Relaxed structures: Nb3Te

In Nb3Te, every Nb atom was replaced by V, Ta or W. Each began in the structure of Nb3Te, and the atoms and the lattice relaxed within its symmetry.

Nb3Te (Pm-3n), relaxed in LAK (VASP):
{"group": "Pm-3n", "cell": {"a": 5.36}, "sites": [["Nb", "6c", 0, 0.5, 0.25], ["Te", "2a", 0, 0, 0]]}

Nb3Te (Pm-3n), relaxed in MS-PBEl (VASP):
{"group": "Pm-3n", "cell": {"a": 5.251}, "sites": [["Nb", "6c", 0, 0.5, 0.25], ["Te", "2a", 0, 0, 0]]}

V3Te (Pm-3n), relaxed in LDA (GPAW):
{"group": "Pm-3n", "cell": {"a": 4.806}, "sites": [["Te", "2a", 0, 0, 0], ["V", "6c", 0, 0.5, 0.25]]}

V3Te (Pm-3n), relaxed in MS-PBEl (VASP):
{"group": "Pm-3n", "cell": {"a": 4.89}, "sites": [["Te", "2a", 0, 0, 0], ["V", "6c", 0, 0.5, 0.25]]}

Ta3Te (Pm-3n), relaxed in LDA (GPAW):
{"group": "Pm-3n", "cell": {"a": 5.196}, "sites": [["Ta", "6c", 0, 0.5, 0.25], ["Te", "2a", 0, 0, 0]]}

Ta3Te (Pm-3n), relaxed in LAK (VASP):
{"group": "Pm-3n", "cell": {"a": 5.335}, "sites": [["Ta", "6c", 0, 0.5, 0.25], ["Te", "2a", 0, 0, 0]]}

Ta3Te (Pm-3n), relaxed in MS-PBEl (VASP):
{"group": "Pm-3n", "cell": {"a": 5.253}, "sites": [["Ta", "6c", 0, 0.5, 0.25], ["Te", "2a", 0, 0, 0]]}

W3Te (Pm-3n), unstable to distortion according to a learned potential, relaxed in PBEsol (VASP):
{"group": "Pm-3n", "cell": {"a": 5.119}, "sites": [["Te", "2a", 0, 0, 0], ["W", "6c", 0, 0.5, 0.25]]}

W3Te (Pm-3n), unstable to distortion according to a learned potential, relaxed in LDA (GPAW):
{"group": "Pm-3n", "cell": {"a": 5.075}, "sites": [["Te", "2a", 0, 0, 0], ["W", "6c", 0, 0.5, 0.25]]}

W3Te (Pm-3n), unstable to distortion according to a learned potential, relaxed in MS-PBEl (VASP):
{"group": "Pm-3n", "cell": {"a": 5.124}, "sites": [["Te", "2a", 0, 0, 0], ["W", "6c", 0, 0.5, 0.25]]}

W3Te (Pm-3n), held on the lattice of Nb3Te, relaxed in r2SCAN (VASP):
{"group": "Pm-3n", "cell": {"a": 5.268}, "sites": [["Te", "2a", 0, 0, 0], ["W", "6c", 0, 0.5, 0.25]]}

W3Te (Pm-3n), held on the lattice of Nb3Te, relaxed in PBEsol (VASP):
{"group": "Pm-3n", "cell": {"a": 5.224}, "sites": [["Te", "2a", 0, 0, 0], ["W", "6c", 0, 0.5, 0.25]]}

W3Te (Pm-3n), held on the lattice of Nb3Te, relaxed in LDA (GPAW):
{"group": "Pm-3n", "cell": {"a": 5.177}, "sites": [["Te", "2a", 0, 0, 0], ["W", "6c", 0, 0.5, 0.25]]}

W3Te (Pm-3n), held on the lattice of Nb3Te, relaxed in MS-PBEl (VASP):
{"group": "Pm-3n", "cell": {"a": 5.251}, "sites": [["Te", "2a", 0, 0, 0], ["W", "6c", 0, 0.5, 0.25]]}
